SrHfPtAs2 (I-4m2)

This crystal was modelled from SrTiNiAs2 (I-4m2) by replacing Ti by Hf, then replacing Ni by Pt.

Method
The geometry is from r2SCAN (our DFT code, 500 eV cutoff) under symmetry constraints. Values from PBEsol (our DFT code), the machine-learned potential PET-OMat-S and vdW-DF-cx (VASP) follow a separate relaxation.

Computing times, on virtual CPUs of a shared AMD EPYC server
Method | k-points | One run
r2SCAN (our DFT code) | 9×9×9 | 1.7 min on 1 CPU
r2SCAN (VASP) | 9×9×9 | not given
PBEsol (our DFT code) | 9×9×9 | 52 s on 1 CPU
vdW-DF-cx (VASP) | 9×9×9 | not given
r2SCAN+rVV10 (our DFT code) | 9×9×9 | 46 s on 1 CPU
HSE06 (our DFT code) | 9×9×9 | 52 s on 12 CPUs
HISS (our DFT code) | 9×9×9 | 47 s on 12 CPUs
PET-OMat-S | n/a | under 1 s on 1 CPU
One run is the wall time to compute the 5-atom cell from scratch, at fixed geometry with those k-points, plus any analysis of its bands, orbitals and charges, which differs between methods.

A machine-learned potential finds that this structure, once disturbed, distorts and gains at least 18 meV per atom.

Structure
Tetragonal, I-4m2 (No. 119), with a = 4.116 Å, c = 13.440 Å
Hf 2c (0, 1/2, 1/4)
Pt 2d (1/2, 0, 1/4)
As 4e (0, 0, 0.3733)
Sr 2a (0, 0, 0)

Stability
At 0 K, r2SCAN finds no imaginary vibration at the zone centre, though PET-OMat-S finds it unstable, with imaginary vibration in a supercell of 20 atoms (down to 54i cm⁻¹).

Properties
Property | Method and value
Formation energy (eV/atom) | r2SCAN gives −1.105, PBEsol gives −0.969, PET-OMat-S gives −0.945, vdW-DF-cx gives −0.967
Volume per atom (Å³) | r2SCAN gives 22.77, PBEsol gives 21.96, PET-OMat-S gives 23.11, vdW-DF-cx gives 22.11
Bulk modulus (GPa) | PBEsol gives 73
Shear modulus (GPa) | PBEsol gives 16
Debye temperature from elasticity (K) | PBEsol gives 160
Highest TO phonon at Γ (cm⁻¹) | r2SCAN gives 212, PBEsol gives 218, PET-OMat-S gives 202, vdW-DF-cx gives 214

It has no band gap in r2SCAN. VdW-DF2 in the program VASP disagrees on the volume per atom, giving 24.94 Å³.